Relaxed structures: CoAgB2

In CoAgB2, every B atom was replaced by C or Ga. Each began in the structure of CoAgB2, and the atoms and the lattice relaxed within its symmetry.

CoAgC2 (Amm2), unstable to distortion according to a learned potential, relaxed in PBE (VASP):
{"group": "Amm2", "cell": {"a": 2.585, "b": 2.888, "c": 11.723}, "sites": [["Ag", "2b", 0.5, 0, 0.8081], ["C", "2a", 0, 0, 0.5059], ["C", "2b", 0.5, 0, 0.5564], ["Co", "2a", 0, 0, 0.1296]]}

CoAgC2 (Amm2), held on the lattice of CoAgB2, relaxed in PBE (VASP):
{"group": "Amm2", "cell": {"a": 3.0, "b": 3.108, "c": 8.864}, "sites": [["Ag", "2b", 0.5, 0, 0.817], ["C", "2a", 0, 0, 0.4975], ["C", "2b", 0.5, 0, 0.5674], ["Co", "2a", 0, 0, 0.118]]}
